Relaxed structures: Nb3Mn8Ir

One point defect at a time was put into Nb3Mn8Ir: Nb-on-Mn antisite (site 1 of 4); Mn vacancy (site 2 of 4); Nb vacancy (next to 1 Ir, 12 Mn and 3 Nb). The perfect cell has 36 atoms. Its lattice was held, and the atoms relaxed.

Nb3Mn8Ir (P3m1), relaxed in r2SCAN:
{"group": "P3m1", "cell": {"a": 4.724, "c": 7.781}, "sites": [["Ir", "1b", "1/3", "2/3", 0.1273], ["Mn", "1c", "2/3", "1/3", 0.0553], ["Mn", "1c", "2/3", "1/3", 0.5528], ["Mn", "3d", 0.0109, 0.5055, 0.8103], ["Mn", "3d", 0.3196, 0.1598, 0.3045], ["Nb", "1a", 0, 0, 0.0007], ["Nb", "1a", 0, 0, 0.6223], ["Nb", "1b", "1/3", "2/3", 0.4909]]}

Nb3Mn8Ir (P3m1), relaxed in PBEsol:
{"group": "P3m1", "cell": {"a": 4.698, "c": 7.754}, "sites": [["Ir", "1c", "2/3", "1/3", 0.8733], ["Mn", "1b", "1/3", "2/3", 0.4454], ["Mn", "1b", "1/3", "2/3", 0.9442], ["Mn", "3d", 0.1605, 0.321, 0.6951], ["Mn", "3d", 0.5055, 0.0109, 0.19], ["Nb", "1a", 0, 0, 0.3775], ["Nb", "1a", 0, 0, 0.9999], ["Nb", "1c", "2/3", "1/3", 0.5108]]}

Nb3Mn8Ir (P3m1), relaxed in r2SCAN+rVV10:
{"group": "P3m1", "cell": {"a": 4.713, "c": 7.76}, "sites": [["Ir", "1c", "2/3", "1/3", 0.8728], ["Mn", "1b", "1/3", "2/3", 0.4471], ["Mn", "1b", "1/3", "2/3", 0.9446], ["Mn", "3d", 0.16, 0.3199, 0.6955], ["Mn", "3d", 0.5054, 0.0108, 0.1897], ["Nb", "1a", 0, 0, 0.3777], ["Nb", "1a", 0, 0, 0.9994], ["Nb", "1c", "2/3", "1/3", 0.5091]]}

A neutral Nb-on-Mn antisite (site 1 of 4) in Nb3Mn8Ir (P3m1), 36-atom cell, relaxed in r2SCAN:
{"group": "P31m", "cell": {"a": 8.182, "c": 7.781}, "sites": [["Ir", "3c", 0, 0.6639, 0.8727], ["Mn", "1a", 0, 0, 0.9483], ["Mn", "2b", "1/3", "2/3", 0.447], ["Mn", "2b", "1/3", "2/3", 0.9443], ["Mn", "3c", 0, 0.1779, 0.7069], ["Mn", "3c", 0, 0.8222, 0.1816], ["Mn", "6d", 0.1615, 0.493, 0.695], ["Mn", "6d", 0.1621, 0.6671, 0.1887], ["Nb", "1a", 0, 0, 0.4475], ["Nb", "3c", 0, 0.3344, 0.9983], ["Nb", "3c", 0, 0.3411, 0.3758], ["Nb", "3c", 0, 0.6622, 0.5106]]}

A neutral Nb-on-Mn antisite (site 1 of 4) in Nb3Mn8Ir (P3m1), 36-atom cell, relaxed in PBEsol:
{"group": "P31m", "cell": {"a": 8.137, "c": 7.754}, "sites": [["Ir", "3c", 0, 0.6641, 0.8735], ["Mn", "1a", 0, 0, 0.9465], ["Mn", "2b", "1/3", "2/3", 0.4453], ["Mn", "2b", "1/3", "2/3", 0.9441], ["Mn", "3c", 0, 0.1775, 0.7062], ["Mn", "3c", 0, 0.8231, 0.1814], ["Mn", "6d", 0.1619, 0.4937, 0.6949], ["Mn", "6d", 0.1622, 0.6671, 0.1892], ["Nb", "1a", 0, 0, 0.4471], ["Nb", "3c", 0, 0.3345, 0.9988], ["Nb", "3c", 0, 0.3407, 0.3757], ["Nb", "3c", 0, 0.6619, 0.5117]]}

A neutral Nb-on-Mn antisite (site 1 of 4) in Nb3Mn8Ir (P3m1), 36-atom cell, relaxed in r2SCAN+rVV10:
{"group": "P31m", "cell": {"a": 8.163, "c": 7.76}, "sites": [["Ir", "3c", 0, 0.3361, 0.1271], ["Mn", "1a", 0, 0, 0.0519], ["Mn", "2b", "1/3", "2/3", 0.0558], ["Mn", "2b", "1/3", "2/3", 0.5531], ["Mn", "3c", 0, 0.1776, 0.8184], ["Mn", "3c", 0, 0.8222, 0.2931], ["Mn", "6d", 0.1616, 0.6685, 0.3049], ["Mn", "6d", 0.1622, 0.495, 0.8113], ["Nb", "1a", 0, 0, 0.5525], ["Nb", "3c", 0, 0.3378, 0.4895], ["Nb", "3c", 0, 0.659, 0.6241], ["Nb", "3c", 0, 0.6656, 0.0016]]}

A neutral Mn vacancy (site 2 of 4) in Nb3Mn8Ir (P3m1), 36-atom cell, spin-polarized, relaxed in r2SCAN (doubtful):
{"group": "P31m", "cell": {"a": 8.182, "c": 7.781}, "sites": [["Ir", "3c", 0, 0.6591, 0.8815], ["Mn", "1a", 0, 0, 0.4412], ["Mn", "2b", "1/3", "2/3", 0.4433], ["Mn", "2b", "1/3", "2/3", 0.9429], ["Mn", "3c", 0, 0.164, 0.7068], ["Mn", "3c", 0, 0.8358, 0.1791], ["Mn", "6d", 0.1615, 0.6654, 0.1921], ["Mn", "6d", 0.1644, 0.4936, 0.691], ["Nb", "3c", 0, 0.3208, 0.9974], ["Nb", "3c", 0, 0.3303, 0.3763], ["Nb", "3c", 0, 0.6667, 0.5133]]}

A neutral Mn vacancy (site 2 of 4) in Nb3Mn8Ir (P3m1), 36-atom cell, spin-polarized, relaxed in PBEsol:
{"group": "P31m", "cell": {"a": 8.137, "c": 7.754}, "sites": [["Ir", "3c", 0, 0.6588, 0.8761], ["Mn", "1a", 0, 0, 0.4477], ["Mn", "2b", "1/3", "2/3", 0.4422], ["Mn", "2b", "1/3", "2/3", 0.9453], ["Mn", "3c", 0, 0.1641, 0.7031], ["Mn", "3c", 0, 0.8346, 0.1814], ["Mn", "6d", 0.1584, 0.6645, 0.1896], ["Mn", "6d", 0.1643, 0.4916, 0.6938], ["Nb", "3c", 0, 0.3259, 0.9986], ["Nb", "3c", 0, 0.3309, 0.3787], ["Nb", "3c", 0, 0.6673, 0.5126]]}

A neutral Mn vacancy (site 2 of 4) in Nb3Mn8Ir (P3m1), 36-atom cell, spin-polarized, relaxed in r2SCAN+rVV10 (doubtful):
{"group": "P31m", "cell": {"a": 8.163, "c": 7.76}, "sites": [["Ir", "3c", 0, 0.3411, 0.1191], ["Mn", "1a", 0, 0, 0.5585], ["Mn", "2b", "1/3", "2/3", 0.057], ["Mn", "2b", "1/3", "2/3", 0.5567], ["Mn", "3c", 0, 0.1641, 0.8212], ["Mn", "3c", 0, 0.836, 0.2926], ["Mn", "6d", 0.1613, 0.4959, 0.8079], ["Mn", "6d", 0.1642, 0.6707, 0.309], ["Nb", "3c", 0, 0.3332, 0.4868], ["Nb", "3c", 0, 0.6698, 0.6237], ["Nb", "3c", 0, 0.679, 0.0026]]}

A neutral Nb vacancy (next to 1 Ir, 12 Mn and 3 Nb) in Nb3Mn8Ir (P3m1), 36-atom cell, relaxed in r2SCAN:
{"group": "P31m", "cell": {"a": 8.182, "c": 7.781}, "sites": [["Ir", "1a", 0, 0, 0.8687], ["Ir", "2b", "1/3", "2/3", 0.8684], ["Mn", "3c", 0, 0.1604, 0.1868], ["Mn", "3c", 0, 0.3334, 0.9455], ["Mn", "3c", 0, 0.3371, 0.4458], ["Mn", "3c", 0, 0.5077, 0.6947], ["Mn", "6d", 0.1596, 0.8311, 0.6947], ["Mn", "6d", 0.1722, 0.5081, 0.1912], ["Nb", "2b", "1/3", "2/3", 0.5073], ["Nb", "3c", 0, 0.6643, 0.0004], ["Nb", "3c", 0, 0.6903, 0.3844]]}

A neutral Nb vacancy (next to 1 Ir, 12 Mn and 3 Nb) in Nb3Mn8Ir (P3m1), 36-atom cell, relaxed in PBEsol:
{"group": "P31m", "cell": {"a": 8.137, "c": 7.754}, "sites": [["Ir", "1a", 0, 0, 0.8688], ["Ir", "2b", "1/3", "2/3", 0.8689], ["Mn", "3c", 0, 0.1606, 0.188], ["Mn", "3c", 0, 0.3331, 0.945], ["Mn", "3c", 0, 0.336, 0.4445], ["Mn", "3c", 0, 0.5065, 0.6947], ["Mn", "6d", 0.1595, 0.8307, 0.6942], ["Mn", "6d", 0.172, 0.5077, 0.1912], ["Nb", "2b", "1/3", "2/3", 0.5088], ["Nb", "3c", 0, 0.6647, 0.0007], ["Nb", "3c", 0, 0.6869, 0.3842]]}

A neutral Nb vacancy (next to 1 Ir, 12 Mn and 3 Nb) in Nb3Mn8Ir (P3m1), 36-atom cell, relaxed in r2SCAN+rVV10:
{"group": "P31m", "cell": {"a": 8.163, "c": 7.76}, "sites": [["Ir", "1a", 0, 0, 0.1313], ["Ir", "2b", "1/3", "2/3", 0.1312], ["Mn", "3c", 0, 0.4925, 0.3053], ["Mn", "3c", 0, 0.6631, 0.5543], ["Mn", "3c", 0, 0.6665, 0.0547], ["Mn", "3c", 0, 0.8396, 0.813], ["Mn", "6d", 0.1596, 0.3284, 0.3053], ["Mn", "6d", 0.1721, 0.6641, 0.8089], ["Nb", "2b", "1/3", "2/3", 0.4927], ["Nb", "3c", 0, 0.31, 0.6155], ["Nb", "3c", 0, 0.3355, 0.9996]]}
